Computed properties of Cd5SSe2Te2 (Cm)

This crystal was derived from Zn5SSe2Te2 (Cm; itself made from ZnSe by substitution) by replacing Zn by Cd.

VASP relaxed the cell in PBE, with PBE PAW potentials (S, Se, Cd, Te), a 450 eV cutoff, Gaussian smearing of 0.02 eV. That geometry also served for the hybrid HSE06@PBE (GPAW) and GLLB-SC (GPAW). A copy was also relaxed with the machine-learned potential PET-OMat-S.

Computing times, on virtual CPUs of a shared server
Method | k-points | One run
PBE (VASP) | 7×7×7 | not given
GLLB-SC (GPAW) | 7×7×7 | 14 min on 4 CPUs
HSE06@PBE (GPAW) | 4×4×4 | 24 min on 8 CPUs
PET-OMat-S | n/a | under 1 s on 1 CPU
One run is the wall time to compute the 10-atom cell from scratch, at fixed geometry with those k-points, plus any analysis of its bands, orbitals and charges, which differs between methods.

Spin-orbit coupling is left out of the properties listed below, though the crystal holds Te. The formation energy's elemental references include the S8 molecule.

data_Cd5SSe2Te2
_symmetry_space_group_name_H-M 'Cm'
_symmetry_Int_Tables_number 8
_cell_length_a 14.797
_cell_length_b 4.47
_cell_length_c 10.936
_cell_angle_alpha 90
_cell_angle_beta 119.7
_cell_angle_gamma 90
loop_
_atom_site_label
_atom_site_fract_x
_atom_site_fract_y
_atom_site_fract_z
S1 0.9954 0 0.2398
Cd1 0.0071 0 0.0105
Cd2 0.2093 0 0.8108
Cd3 0.397 0 0.6155
Cd4 0.5807 0 0.3728
Cd5 0.8061 0 0.1914
Se1 0.2037 0 0.0527
Se2 0.4084 0 0.8676
Te1 0.599 0 0.6456
Te2 0.7932 0 0.4434

Property | Method and value
Band gap (eV) | PBE gives 0.38, HSE06@PBE gives 1.05, GLLB-SC gives 1.05
Formation energy (eV/atom) | PBE gives −0.543, PET-OMat-S gives −0.549
Volume per atom (Å³) | PBE gives 31.41, PET-OMat-S gives 31.49
Bulk modulus (GPa) | PET-OMat-S gives 41
Harmonic-mean electron mass (m_e) | PBE gives 0.055, GLLB-SC gives 0.091

In PBE the gap is direct; the valence edge is mainly Te p.

At 0 K, PET-OMat-S finds no imaginary vibration in a supercell of 80 atoms.